Relaxed structures: Sb6SSe4Te4

One point defect at a time was put into Sb6SSe4Te4: Se vacancy (3-fold site); Sb vacancy (site 1 of 4); S interstitial. The perfect cell has 30 atoms. Its lattice was held, and the atoms relaxed.

Sb6SSe4Te4 (Cm), relaxed in rVV10:
{"group": "Cm", "cell": {"a": 7.316, "b": 12.672, "c": 10.183, "beta": 103.87}, "sites": [["S", "2a", 0.0016, 0, 0.9878], ["Sb", "2a", 0.1173, 0.5, 0.8128], ["Sb", "2a", 0.3904, 0, 0.1789], ["Sb", "4b", 0.0961, 0.1663, 0.8135], ["Sb", "4b", 0.3953, 0.3346, 0.182], ["Se", "4b", 0.2178, 0.3324, 0.6573], ["Se", "4b", 0.4975, 0.1647, 0.9975], ["Te", "2a", 0.2145, 0, 0.6357], ["Te", "2a", 0.2812, 0.5, 0.3613], ["Te", "4b", 0.2908, 0.1703, 0.3614]]}

A neutral Se vacancy (3-fold site) in Sb6SSe4Te4 (Cm), 30-atom cell, relaxed in r2SCAN+D3(BJ):
29
Lattice="-7.1504 0 0.0031 1.187 -6.1858 9.9648 1.187 6.1858 9.9648" pbc="T T T"
Sb -4.684 0.072 1.739
Te -5.944 2.088 3.531
Te -5.928 -2.116 3.611
Te -2.455 0.019 3.575
Te -0.037 0.042 6.408
Se -3.535 2.082 6.678
Se 0.042 4.086 6.65
Sb -1.713 -1.676 7.951
Sb -5.01 -4.299 8.062
Sb -4.363 -0.072 8.081
Sb -1.079 2.157 8.158
Sb -4.736 4.034 8.205
S -2.355 -0.045 9.759
Se -2.418 -4.176 10.002
Se 1.153 -2.038 10.036
Se -5.96 2.075 9.989
Se -2.392 4.098 10.008
Sb -0.032 -4.085 11.736
Sb -3.661 -2.121 11.703
Sb 0.064 -0.094 11.752
Sb -3.579 2.121 11.845
Sb 0.001 4.086 11.854
Te -1.169 -2.113 13.501
Te -4.809 -0.041 13.512
Te -1.185 2.13 13.563
Te -2.373 -0.07 16.34
Se 1.132 1.882 16.528
Sb 0.049 0.026 18.054
S -4.664 0.201 19.606

A neutral Se vacancy (3-fold site) in Sb6SSe4Te4 (Cm), 30-atom cell, relaxed in rVV10:
29
Lattice="-7.3157 0 0.0007 1.2177 -6.3361 9.8856 1.2177 6.3361 9.8856" pbc="T T T"
Sb -4.82 0.052 1.773
Te -6.038 -2.16 3.609
Te -2.485 0.01 3.594
Te -6.08 2.137 3.586
Te 0.022 -0.017 6.312
Se -3.614 2.11 6.507
Sb -1.651 -1.826 7.953
Sb -4.505 -0.149 8.002
Sb -1.147 2.192 7.99
Sb -4.873 4.121 8.027
Sb -5.133 -4.37 8.078
S -2.408 -0.053 9.713
Se -2.463 -4.257 9.871
Se -6.086 -2.056 9.898
Se -6.088 2.112 9.887
Se -2.437 4.213 9.896
Sb -0.029 -4.209 11.721
Sb -3.734 -2.136 11.67
Sb 0.035 -0.066 11.712
Sb -3.648 2.165 11.731
Sb 0.015 4.164 11.713
Te -1.191 -2.152 13.49
Te -4.919 -0.011 13.474
Te -1.194 2.188 13.505
Te -2.448 -0.011 16.146
Se 1.255 -2.149 16.358
Se 1.143 2.043 16.369
Sb 0.02 0.068 17.873
S -4.794 0.165 19.509

A neutral Sb vacancy (site 1 of 4) in Sb6SSe4Te4 (Cm), 30-atom cell, relaxed in r2SCAN+D3(BJ):
29
Lattice="-7.1504 0 0.0031 1.187 -6.1858 9.9648 1.187 6.1858 9.9648" pbc="T T T"
S -6.785 0 0.279
Sb -4.824 0 1.728
Te -5.87 -2.142 3.515
Te -5.87 2.142 3.515
Te -2.183 0 3.882
Te -0.402 0 6.008
Se -0.049 -4.09 6.589
Se -0.049 4.09 6.589
Se -3.681 -2.143 6.687
Se -3.681 2.143 6.687
Sb -1.411 -2.13 7.956
Sb -1.411 2.13 7.956
Sb -4.754 -4.001 8.191
Sb -4.754 4.001 8.191
Se -2.412 -4.099 9.827
Se -2.412 4.099 9.827
Se 1.17 -2.123 10.019
Se 1.17 2.123 10.019
S -2.348 0 10.09
Sb -0.139 0 11.617
Sb -3.557 -1.945 11.665
Sb -3.557 1.945 11.665
Sb 0.125 -4.041 11.806
Sb 0.125 4.041 11.806
Te -1.154 -2.037 13.481
Te -4.778 0 13.467
Te -1.154 2.037 13.481
Te -2.329 0 16.423
Sb 0.012 0 18.031

A neutral Sb vacancy (site 1 of 4) in Sb6SSe4Te4 (Cm), 30-atom cell, relaxed in rVV10:
29
Lattice="-7.3157 0 0.0007 1.2177 -6.3361 9.8856 1.2177 6.3361 9.8856" pbc="T T T"
S -7.035 0 0.204
Sb -5.008 0 1.655
Te -5.994 -2.188 3.565
Te -5.994 2.188 3.565
Te -2.269 0 3.904
Te -0.34 0 5.97
Se -3.749 -2.158 6.551
Se -3.749 2.158 6.551
Sb -1.463 -2.145 7.946
Sb -1.463 2.145 7.946
Sb -4.905 -4.086 8.013
Sb -4.905 4.086 8.013
Se -2.422 -4.228 9.804
Se -2.422 4.228 9.804
Se 1.209 -2.174 9.914
S -2.317 0 9.92
Se 1.209 2.174 9.914
Sb -0.143 0 11.535
Sb 0.105 -4.132 11.725
Sb -3.655 -2.022 11.675
Sb -3.655 2.022 11.675
Sb 0.105 4.132 11.725
Te -1.162 -2.083 13.463
Te -4.892 0 13.472
Te -1.162 2.083 13.463
Te -2.384 0 16.169
Se 1.222 -2.148 16.345
Se 1.222 2.148 16.345
Sb 0.03 0 17.827

A neutral S interstitial in Sb6SSe4Te4 (Cm), 30-atom cell, relaxed in r2SCAN+D3(BJ):
31
Lattice="-7.1504 0 0.0031 1.187 -6.1858 9.9648 1.187 6.1858 9.9648" pbc="T T T"
Sb -4.779 -0.039 1.754
Te -2.427 -0.085 3.511
Te -5.934 2.061 3.553
Te -0.016 -0.056 6.39
Se -3.597 -2.043 6.64
Se -3.638 1.878 6.638
Se 0.041 -4.123 6.668
Se -0.2 3.894 6.718
Sb -1.204 -2.119 8.14
Sb -4.719 -0.105 8.144
Sb -4.952 3.925 8.092
Sb -4.715 -4.092 8.189
Sb -1.35 1.925 8.156
Se -2.36 -4.194 9.94
Se 1.144 -2.143 9.934
S -2.458 -0.163 9.89
Se 1.057 1.948 9.929
Se -2.435 4.169 9.865
Sb -0.096 -0.046 11.591
Sb -3.648 2.045 11.575
Sb -0.02 4.141 11.591
Sb -3.581 -2.076 11.705
Sb 0.025 -4.172 11.82
Te -4.89 0.031 13.31
Te -1.208 2.143 13.259
Te -4.793 4.015 13.402
Te -1.207 -2.154 13.467
S -3.537 -1.006 15.939
Te -1.806 0.61 16.21
Sb 0.235 -0.018 18.267
S -4.599 -0.034 19.711

A neutral S interstitial in Sb6SSe4Te4 (Cm), 30-atom cell, relaxed in rVV10:
31
Lattice="-7.3157 0 0.0007 1.2177 -6.3361 9.8856 1.2177 6.3361 9.8856" pbc="T T T"
Sb -4.889 -0.024 1.791
Te -6.114 -2.219 3.496
Te -2.473 -0.08 3.568
Te -6.06 2.124 3.605
Te -0.012 -0.065 6.244
Se -3.68 -2.115 6.482
Se -3.731 1.928 6.503
Se -0.187 4.005 6.577
Sb -1.24 -2.185 8.005
Sb -4.824 -0.115 8.018
Sb -1.377 1.975 8.02
Sb -4.847 -4.185 8.101
Sb -5.041 4.003 8.063
S -2.52 -0.145 9.808
Se 1.072 1.962 9.849
Se -2.49 4.277 9.753
Se -2.415 -4.288 9.869
Se 1.158 -2.181 9.861
Sb -0.117 -0.049 11.544
Sb -3.739 2.084 11.513
Sb -3.654 -2.115 11.647
Sb 0.003 4.265 11.558
Sb 0.034 -4.262 11.764
Te -1.236 2.226 13.214
Te -5.02 0.052 13.274
Te -1.23 -2.22 13.449
S -3.57 -1.079 15.785
Te -1.856 0.612 16.06
Se 1.255 2.11 16.399
Sb 0.262 -0.054 18.081
S -4.675 -0.025 19.566
